ZrTaSi (I4/mmm)

The starting structure is a calculated one from the Alexandria database (agm002317940).

How was it computed?
Structure relaxed by r2SCAN in the program VASP. Relaxed separately: PBEsol (Quantum ESPRESSO), the machine-learned potential PET-OMAD-S and GAM (VASP).

Computing times, on virtual CPUs of a shared Intel Xeon server
Method | k-points | One run
r2SCAN (VASP) | 11×11×11 | not given
PBEsol (Quantum ESPRESSO) | 11×11×11 | 1.7 min on 8 CPUs
GAM (VASP) | 11×11×11 | not given
PET-OMAD-S | n/a | under 1 s on 1 CPU
One run is the wall time to compute the 6-atom cell from scratch, at fixed geometry with those k-points, plus any analysis of its bands, orbitals and charges, which differs between methods.

GAM is a nonseparable gradient functional of the Minnesota family, made for molecules, including those with transition metals. The density of states is a broadened average over interpolated bands, and can be 20% or more from the value at the Fermi level itself.

What does the calculation predict?
Property | Method and value
Formation energy (eV/atom) | r2SCAN gives −0.762, PBEsol gives −0.764, PET-OMAD-S gives −0.773
Volume per atom (Å³) | r2SCAN gives 18.17, PBEsol gives 17.71, PET-OMAD-S gives 17.77, GAM gives 17.48
Bulk modulus (GPa) | PET-OMAD-S gives 150
Density of states at E_F (states/eV per atom) | r2SCAN gives 0.46, PBEsol gives 0.48, GAM gives 0.42

It has no band gap in r2SCAN, and the states at the Fermi level are mainly Ta d and Zr d.

What is known of its stability?
At 0 K, PET-OMAD-S finds no imaginary vibration in a supercell of 24 atoms.

Where are the atoms?
data_ZrTaSi
_symmetry_space_group_name_H-M 'I4/mmm'
_symmetry_Int_Tables_number 139
_cell_length_a 3.847
_cell_length_b 3.847
_cell_length_c 14.733
_cell_angle_alpha 90
_cell_angle_beta 90
_cell_angle_gamma 90
loop_
_atom_site_label
_atom_site_fract_x
_atom_site_fract_y
_atom_site_fract_z
Si1 0 0 0.3677
Zr1 0 0 0.1773
Ta1 0 0.5 0